Relaxed structures: TlCdZrF7

One point defect at a time was put into TlCdZrF7: F vacancy (site 4 of 4); Tl-on-Zr antisite; Tl vacancy. The perfect cell has 40 atoms. Its lattice was held, and the atoms relaxed.

TlCdZrF7 (Cmcm), relaxed in r2SCAN:
{"group": "Cmcm", "cell": {"a": 6.833, "b": 11.073, "c": 8.51}, "sites": [["Cd", "4c", 0, 0.3078, 0.25], ["F", "4c", 0, 0.4906, 0.75], ["F", "8f", 0, 0.2962, 0.5131], ["F", "8g", 0.1774, 0.1506, 0.75], ["F", "8g", 0.2043, 0.1413, 0.25], ["Tl", "4a", 0, 0, 0], ["Zr", "4c", 0, 0.307, 0.75]]}

A neutral Tl-on-Zr antisite in TlCdZrF7 (Cmcm), 40-atom cell, spin-polarized, relaxed in r2SCAN:
{"group": "Imm2", "cell": {"a": 6.833, "b": 17.021, "c": 11.073}, "sites": [["Cd", "2a", 0, 0, 0.3026], ["Cd", "2b", 0, 0.5, 0.3094], ["Cd", "4d", 0, 0.2515, 0.693], ["F", "2a", 0, 0, 0.498], ["F", "2b", 0, 0.5, 0.5108], ["F", "4c", 0.176, 0.5, 0.8501], ["F", "4c", 0.1812, 0.5, 0.1294], ["F", "4c", 0.1865, 0, 0.8587], ["F", "4c", 0.2039, 0, 0.1397], ["F", "4d", 0, 0.1248, 0.729], ["F", "4d", 0, 0.1327, 0.2692], ["F", "4d", 0, 0.2561, 0.4904], ["F", "4d", 0, 0.3678, 0.3123], ["F", "4d", 0, 0.3818, 0.6952], ["F", "8e", 0.1786, 0.2702, 0.1533], ["F", "8e", 0.209, 0.2723, 0.8569], ["Tl", "2a", 0, 0, 0.6905], ["Tl", "4d", 0, 0.1142, 0.9852], ["Tl", "4d", 0, 0.3803, 0.0177], ["Zr", "2b", 0, 0.5, 0.6923], ["Zr", "4d", 0, 0.2488, 0.3078]]}

A neutral Tl-on-Zr antisite in TlCdZrF7 (Cmcm), 40-atom cell, spin-polarized, relaxed in PBEsol:
{"group": "Imm2", "cell": {"a": 6.829, "b": 16.996, "c": 11.046}, "sites": [["Cd", "2a", 0, 0, 0.3017], ["Cd", "2b", 0, 0.5, 0.3088], ["Cd", "4d", 0, 0.2513, 0.6932], ["F", "2a", 0, 0, 0.4971], ["F", "2b", 0, 0.5, 0.5106], ["F", "4c", 0.1759, 0.5, 0.8494], ["F", "4c", 0.1811, 0.5, 0.1293], ["F", "4c", 0.1869, 0, 0.8595], ["F", "4c", 0.204, 0, 0.1391], ["F", "4d", 0, 0.1249, 0.7327], ["F", "4d", 0, 0.133, 0.2677], ["F", "4d", 0, 0.2537, 0.4905], ["F", "4d", 0, 0.3674, 0.315], ["F", "4d", 0, 0.3819, 0.6936], ["F", "8e", 0.1785, 0.2708, 0.1536], ["F", "8e", 0.2091, 0.2724, 0.8565], ["Tl", "2a", 0, 0, 0.6901], ["Tl", "4d", 0, 0.1128, 0.984], ["Tl", "4d", 0, 0.3792, 0.0175], ["Zr", "2b", 0, 0.5, 0.692], ["Zr", "4d", 0, 0.2487, 0.3079]]}

A neutral Tl vacancy in TlCdZrF7 (Cmcm), 40-atom cell, spin-polarized, relaxed in r2SCAN:
{"group": "C2/m", "cell": {"a": 20.305, "b": 6.833, "c": 11.073, "beta": 123.05}, "sites": [["Cd", "4i", 0.1246, 0, 0.4314], ["Cd", "4i", 0.1266, 0.5, 0.9342], ["F", "4i", 0.0047, 0, 0.6754], ["F", "4i", 0.0053, 0.5, 0.2026], ["F", "4i", 0.1362, 0, 0.6478], ["F", "4i", 0.1461, 0.5, 0.1512], ["F", "4i", 0.2388, 0, 0.9688], ["F", "4i", 0.2427, 0.5, 0.44], ["F", "8j", 0.0972, 0.1771, 0.9479], ["F", "8j", 0.0999, 0.2032, 0.2314], ["F", "8j", 0.1346, 0.3197, 0.4702], ["F", "8j", 0.1379, 0.2928, 0.787], ["Tl", "2a", 0, 0, 0], ["Tl", "4i", 0.2305, 0.5, 0.7293], ["Zr", "4i", 0.1216, 0, 0.8148], ["Zr", "4i", 0.1225, 0.5, 0.3074]]}

A neutral Tl vacancy in TlCdZrF7 (Cmcm), 40-atom cell, spin-polarized, relaxed in PBEsol:
{"group": "C2/m", "cell": {"a": 20.27, "b": 6.829, "c": 11.046, "beta": 123.02}, "sites": [["Cd", "4i", 0.1244, 0, 0.4312], ["Cd", "4i", 0.1261, 0.5, 0.9335], ["F", "4i", 0.005, 0, 0.6755], ["F", "4i", 0.0058, 0.5, 0.2042], ["F", "4i", 0.1355, 0, 0.6476], ["F", "4i", 0.1449, 0.5, 0.1498], ["F", "4i", 0.2386, 0, 0.9682], ["F", "4i", 0.2426, 0.5, 0.4387], ["F", "8j", 0.0974, 0.177, 0.9477], ["F", "8j", 0.1006, 0.2035, 0.2327], ["F", "8j", 0.1351, 0.3198, 0.471], ["F", "8j", 0.1377, 0.2927, 0.7868], ["Tl", "2a", 0, 0, 0], ["Tl", "4i", 0.2286, 0.5, 0.7279], ["Zr", "4i", 0.1216, 0, 0.8151], ["Zr", "4i", 0.1228, 0.5, 0.3077]]}
